Relaxed structures: Pd3In7

In Pd3In7, one In atom in 28 (7-fold site) was replaced by Na, Hf or Ta. All runs used one cell of 40 atoms, in which the atoms and the lattice relaxed.

Pd3In7 (Im-3m), relaxed in r2SCAN+D3(BJ):
{"group": "Im-3m", "cell": {"a": 9.443}, "sites": [["In", "12d", 0, 0.25, 0.5], ["In", "16f", 0.1627, 0.1627, 0.1627], ["Pd", "12e", 0, 0, 0.3476]]}

Na substituting for In (7-fold site) in Pd3In7 (Im-3m), 1 in 28, relaxed in r2SCAN:
{"group": "R3m", "cell": {"a": 13.466, "c": 16.407}, "sites": [["In", "3a", 0, 0, 0.1622], ["In", "3a", 0, 0, 0.3377], ["In", "3a", 0, 0, 0.6351], ["In", "9b", 0.102, 0.551, 0.222], ["In", "9b", 0.1101, 0.2202, 0.0562], ["In", "9b", 0.2005, 0.1003, 0.9446], ["In", "9b", 0.2123, 0.1062, 0.4484], ["In", "18c", 0.0011, 0.249, 0.7516], ["In", "18c", 0.0019, 0.2492, 0.251], ["Na", "3a", 0, 0, 0.8182], ["Pd", "9b", 0.0942, 0.5471, 0.5535], ["Pd", "9b", 0.1009, 0.5505, 0.052], ["Pd", "9b", 0.2183, 0.4366, 0.2845], ["Pd", "9b", 0.2183, 0.4366, 0.7825]]}

Na substituting for In (7-fold site) in Pd3In7 (Im-3m), 1 in 28, relaxed in PBEsol:
{"group": "R3m", "cell": {"a": 13.374, "c": 16.274}, "sites": [["In", "3a", 0, 0, 0.1612], ["In", "3a", 0, 0, 0.3367], ["In", "3a", 0, 0, 0.6327], ["In", "9b", 0.0994, 0.5497, 0.2233], ["In", "9b", 0.1108, 0.5554, 0.7235], ["In", "9b", 0.1976, 0.0988, 0.9448], ["In", "9b", 0.2104, 0.1052, 0.4492], ["In", "18c", 0.0013, 0.2501, 0.7514], ["In", "18c", 0.0018, 0.2489, 0.251], ["Na", "3a", 0, 0, 0.8152], ["Pd", "9b", 0.0939, 0.5469, 0.5532], ["Pd", "9b", 0.1009, 0.5505, 0.0523], ["Pd", "9b", 0.218, 0.4359, 0.2847], ["Pd", "9b", 0.2183, 0.4367, 0.7824]]}

Na substituting for In (7-fold site) in Pd3In7 (Im-3m), 1 in 28, relaxed in r2SCAN+D3(BJ):
{"group": "R3m", "cell": {"a": 13.382, "c": 16.314}, "sites": [["In", "3a", 0, 0, 0.1622], ["In", "3a", 0, 0, 0.3374], ["In", "3a", 0, 0, 0.6361], ["In", "9b", 0.1018, 0.5509, 0.2223], ["In", "9b", 0.1104, 0.2208, 0.0563], ["In", "9b", 0.2002, 0.1001, 0.9446], ["In", "9b", 0.2122, 0.1061, 0.4485], ["In", "18c", 0.001, 0.2489, 0.7515], ["In", "18c", 0.0018, 0.2491, 0.2509], ["Na", "3a", 0, 0, 0.8181], ["Pd", "9b", 0.0945, 0.5473, 0.5534], ["Pd", "9b", 0.1011, 0.5506, 0.052], ["Pd", "9b", 0.2183, 0.4366, 0.2844], ["Pd", "9b", 0.2183, 0.4366, 0.7823]]}

Na substituting for In (7-fold site) in Pd3In7 (Im-3m), 1 in 28, relaxed in HSE06:
{"group": "R3m", "cell": {"a": 13.477, "c": 16.41}, "sites": [["In", "3a", 0, 0, 0.1615], ["In", "3a", 0, 0, 0.337], ["In", "3a", 0, 0, 0.6319], ["In", "9b", 0.1, 0.55, 0.2226], ["In", "9b", 0.1108, 0.2216, 0.0567], ["In", "9b", 0.1979, 0.0989, 0.9451], ["In", "9b", 0.2106, 0.1053, 0.449], ["In", "18c", 0.0012, 0.25, 0.7514], ["In", "18c", 0.0017, 0.2488, 0.2511], ["Na", "3a", 0, 0, 0.8159], ["Pd", "9b", 0.0941, 0.5471, 0.5532], ["Pd", "9b", 0.1009, 0.5504, 0.0519], ["Pd", "9b", 0.2181, 0.4362, 0.2848], ["Pd", "9b", 0.2182, 0.4364, 0.7828]]}

Hf substituting for In (7-fold site) in Pd3In7 (Im-3m), 1 in 28, relaxed in r2SCAN:
{"group": "R3m", "cell": {"a": 13.411, "c": 16.488}, "sites": [["Hf", "3a", 0, 0, 0.1623], ["In", "3a", 0, 0, 0.3392], ["In", "3a", 0, 0, 0.6623], ["In", "3a", 0, 0, 0.8364], ["In", "9b", 0.1094, 0.2188, 0.5565], ["In", "9b", 0.1108, 0.5554, 0.7188], ["In", "9b", 0.2123, 0.1062, 0.9451], ["In", "9b", 0.2127, 0.1064, 0.4486], ["In", "18c", 0.0019, 0.2467, 0.2494], ["In", "18c", 0.0022, 0.2517, 0.7484], ["Pd", "9b", 0.0981, 0.5491, 0.5492], ["Pd", "9b", 0.1002, 0.5501, 0.0532], ["Pd", "9b", 0.217, 0.434, 0.2833], ["Pd", "9b", 0.222, 0.444, 0.7832]]}

Hf substituting for In (7-fold site) in Pd3In7 (Im-3m), 1 in 28, relaxed in PBEsol:
{"group": "R3m", "cell": {"a": 13.306, "c": 16.38}, "sites": [["Hf", "3a", 0, 0, 0.1629], ["In", "3a", 0, 0, 0.3396], ["In", "3a", 0, 0, 0.662], ["In", "3a", 0, 0, 0.8358], ["In", "9b", 0.1095, 0.219, 0.5562], ["In", "9b", 0.111, 0.222, 0.0523], ["In", "9b", 0.2126, 0.1063, 0.945], ["In", "9b", 0.2136, 0.1068, 0.4485], ["In", "18c", 0.0018, 0.2471, 0.2495], ["In", "18c", 0.0019, 0.2516, 0.7486], ["Pd", "9b", 0.0981, 0.549, 0.5492], ["Pd", "9b", 0.1004, 0.5502, 0.0527], ["Pd", "9b", 0.217, 0.434, 0.2834], ["Pd", "9b", 0.2216, 0.4432, 0.7831]]}

Hf substituting for In (7-fold site) in Pd3In7 (Im-3m), 1 in 28, relaxed in r2SCAN+D3(BJ):
{"group": "R3m", "cell": {"a": 13.33, "c": 16.397}, "sites": [["Hf", "3a", 0, 0, 0.1626], ["In", "3a", 0, 0, 0.3395], ["In", "3a", 0, 0, 0.6623], ["In", "3a", 0, 0, 0.8362], ["In", "9b", 0.1095, 0.2191, 0.5565], ["In", "9b", 0.1107, 0.5553, 0.7188], ["In", "9b", 0.2124, 0.1062, 0.9451], ["In", "9b", 0.213, 0.1065, 0.4486], ["In", "18c", 0.0019, 0.2468, 0.2494], ["In", "18c", 0.0022, 0.2518, 0.7483], ["Pd", "9b", 0.0983, 0.5491, 0.5492], ["Pd", "9b", 0.1003, 0.5502, 0.0532], ["Pd", "9b", 0.2171, 0.4341, 0.2833], ["Pd", "9b", 0.2217, 0.4435, 0.783]]}

Hf substituting for In (7-fold site) in Pd3In7 (Im-3m), 1 in 28, relaxed in HSE06:
{"group": "R3m", "cell": {"a": 13.414, "c": 16.499}, "sites": [["Hf", "3a", 0, 0, 0.1618], ["In", "3a", 0, 0, 0.3388], ["In", "3a", 0, 0, 0.6616], ["In", "3a", 0, 0, 0.8358], ["In", "9b", 0.1099, 0.5549, 0.7192], ["In", "9b", 0.11, 0.22, 0.5565], ["In", "9b", 0.211, 0.1055, 0.9457], ["In", "9b", 0.2114, 0.1057, 0.4487], ["In", "18c", 0.0021, 0.2475, 0.2493], ["In", "18c", 0.0022, 0.2515, 0.7483], ["Pd", "9b", 0.098, 0.549, 0.5491], ["Pd", "9b", 0.0998, 0.5499, 0.0528], ["Pd", "9b", 0.2171, 0.4341, 0.2833], ["Pd", "9b", 0.2218, 0.4435, 0.7835]]}

Ta substituting for In (7-fold site) in Pd3In7 (Im-3m), 1 in 28, relaxed in r2SCAN:
{"group": "R3m", "cell": {"a": 13.408, "c": 16.42}, "sites": [["In", "3a", 0, 0, 0.1632], ["In", "3a", 0, 0, 0.3374], ["In", "3a", 0, 0, 0.6653], ["In", "9b", 0.1065, 0.213, 0.5524], ["In", "9b", 0.1067, 0.2135, 0.0556], ["In", "9b", 0.2171, 0.1085, 0.4433], ["In", "9b", 0.2213, 0.1106, 0.9475], ["In", "18c", 0.0833, 0.4134, 0.9183], ["In", "18c", 0.0889, 0.4204, 0.4168], ["Pd", "9b", 0.1001, 0.55, 0.0499], ["Pd", "9b", 0.1088, 0.2176, 0.8821], ["Pd", "9b", 0.2156, 0.4312, 0.7841], ["Pd", "9b", 0.2169, 0.4338, 0.28], ["Ta", "3a", 0, 0, 0.8383]]}

Ta substituting for In (7-fold site) in Pd3In7 (Im-3m), 1 in 28, relaxed in PBEsol:
{"group": "R3m", "cell": {"a": 13.303, "c": 16.321}, "sites": [["In", "3a", 0, 0, 0.3346], ["In", "3a", 0, 0, 0.6624], ["In", "3a", 0, 0, 0.8363], ["In", "9b", 0.1088, 0.2176, 0.5564], ["In", "9b", 0.1105, 0.221, 0.0528], ["In", "9b", 0.2133, 0.1067, 0.4477], ["In", "9b", 0.2134, 0.1067, 0.9445], ["In", "18c", 0.0018, 0.2465, 0.2498], ["In", "18c", 0.003, 0.253, 0.7486], ["Pd", "9b", 0.0978, 0.5489, 0.5494], ["Pd", "9b", 0.1005, 0.5503, 0.053], ["Pd", "9b", 0.2167, 0.4334, 0.2835], ["Pd", "9b", 0.219, 0.1095, 0.1176], ["Ta", "3a", 0, 0, 0.1618]]}

Ta substituting for In (7-fold site) in Pd3In7 (Im-3m), 1 in 28, relaxed in r2SCAN+D3(BJ):
{"group": "R3m", "cell": {"a": 13.324, "c": 16.334}, "sites": [["In", "3a", 0, 0, 0.3349], ["In", "3a", 0, 0, 0.6627], ["In", "3a", 0, 0, 0.8367], ["In", "9b", 0.1087, 0.2174, 0.5567], ["In", "9b", 0.1107, 0.2214, 0.0525], ["In", "9b", 0.2131, 0.1066, 0.4478], ["In", "9b", 0.2135, 0.1067, 0.9444], ["In", "18c", 0.0018, 0.2462, 0.2498], ["In", "18c", 0.0032, 0.2533, 0.7483], ["Pd", "9b", 0.098, 0.549, 0.5493], ["Pd", "9b", 0.1006, 0.5503, 0.0533], ["Pd", "9b", 0.2168, 0.4335, 0.2834], ["Pd", "9b", 0.2185, 0.1092, 0.1176], ["Ta", "3a", 0, 0, 0.162]]}

Ta substituting for In (7-fold site) in Pd3In7 (Im-3m), 1 in 28, relaxed in HSE06:
{"group": "R3m", "cell": {"a": 13.416, "c": 16.411}, "sites": [["In", "3a", 0, 0, 0.1635], ["In", "3a", 0, 0, 0.338], ["In", "3a", 0, 0, 0.6657], ["In", "9b", 0.106, 0.212, 0.5526], ["In", "9b", 0.1062, 0.2123, 0.0551], ["In", "9b", 0.2178, 0.1089, 0.4434], ["In", "9b", 0.2217, 0.1109, 0.9469], ["In", "18c", 0.0835, 0.4136, 0.9184], ["In", "18c", 0.0883, 0.4197, 0.4169], ["Pd", "9b", 0.1002, 0.5501, 0.05], ["Pd", "9b", 0.1088, 0.2177, 0.8816], ["Pd", "9b", 0.2155, 0.4311, 0.7842], ["Pd", "9b", 0.2167, 0.4334, 0.2805], ["Ta", "3a", 0, 0, 0.8386]]}

Ta substituting for In (7-fold site) in Pd3In7 (Im-3m), 1 in 28, relaxed in HISS:
{"group": "R3m", "cell": {"a": 13.364, "c": 16.343}, "sites": [["In", "3a", 0, 0, 0.1632], ["In", "3a", 0, 0, 0.3377], ["In", "3a", 0, 0, 0.6651], ["In", "9b", 0.1061, 0.2121, 0.5525], ["In", "9b", 0.1061, 0.2122, 0.055], ["In", "9b", 0.2178, 0.1089, 0.4433], ["In", "9b", 0.2217, 0.1109, 0.9469], ["In", "18c", 0.0834, 0.4133, 0.9187], ["In", "18c", 0.0886, 0.4198, 0.417], ["Pd", "9b", 0.1003, 0.5501, 0.05], ["Pd", "9b", 0.1091, 0.2182, 0.8817], ["Pd", "9b", 0.2156, 0.4311, 0.7843], ["Pd", "9b", 0.2167, 0.4335, 0.2804], ["Ta", "3a", 0, 0, 0.8381]]}
